Magnetic moments of Er3V2Se8 (R-3c)

The starting structure is that of Eu3As2S8 (R-3c), with Eu replaced by Er, As replaced by V, and S replaced by Se.

Method
VASP relaxed the atoms and the lattice in PBE, with PBE PAW potentials (V_pv, Se, Er_3), a 520 eV cutoff, Gaussian smearing of 0.05 eV and 3×3×3 k-points along the computed cell's own vectors. The spins are collinear and spin–orbit coupling is left out, so no moment has an orbital part. An atom's moment is the part within a sphere round it, so the atoms' moments needn't add up to the cell's. In a test, such moments on V to Ni lay typically 0.2 to 0.4 μB from measured ordered moments. In a test, a search of spin orders like the one below ended with antiparallel spins for three in four known antiferromagnets, and with parallel ones for seven in eight ferromagnets.

Computing times, on virtual CPUs of a shared server
Method | k-points | Work | Runs | Total CPU time
PBE (VASP) | 3×3×3 | 1 cell of 26 atoms, relaxed | 4 | 2.4 h
A total includes any relaxation, mostly from another method's geometry, and further runs for band edges, spin states, other properties or references, whose cells and meshes can differ.

The 4f electrons of Er are frozen in the core, as in Er³⁺, so no computed moment includes theirs. By Hund's rules the free ion has 9 μB, from spin and orbit together, and a crystal's field can lower that. The PBE formation energy is against the pure elements, each relaxed by the same method. It includes the fitted corrections of Wang et al. (2021) that the Materials Project uses: −0.472 eV for each Se. In a test on known compounds, such values lay typically 0.05 eV per atom from measured enthalpies, and over 0.18 in one case of ten. It doesn't show whether the crystal is stable against other compounds.

Structure
The crystal is trigonal, R-3c (No. 167, hexagonal axes), with a = 8.999 Å, c = 26.834 Å. These and the sites are of the conventional cell, and the computed one has 26 atoms.

Element | Site | Position | Spin moment in PBE, without the 4f electrons of Er (μB)
V | 12c | 0, 0, 0.1584 | 1.34
Se | 36f | 0.0284, 0.2581, 0.1902 | −0.03
Se | 12c | 0, 0, 0.0705 | −0.02
Er | 18e | 0, 0.6860, 1/4 | 0.04

Results
Property | Method and value
Net spin moment of the 26-atom cell, without the 4f electrons of Er | PBE gives 6.00 μB
Formation energy | PBE gives −1.464 eV/atom
Volume | PBE gives 24.13 Å³ per atom

In PBE the state given has parallel spins, and no gap or one of under 0.1 eV. Its spins started with sizes of 3 μB on V. The crystal was first relaxed from a start with parallel spins, and two other patterns of signs were then tried at that geometry. The first state is the one given. The nearest other had antiparallel spins that cancel, and lay 55 meV per atom of V above it. An order that wasn't tried may lie lower. The relaxation kept the symmetry of the atoms and their starting spins. Any distortions of under 0.02 Å were then averaged out.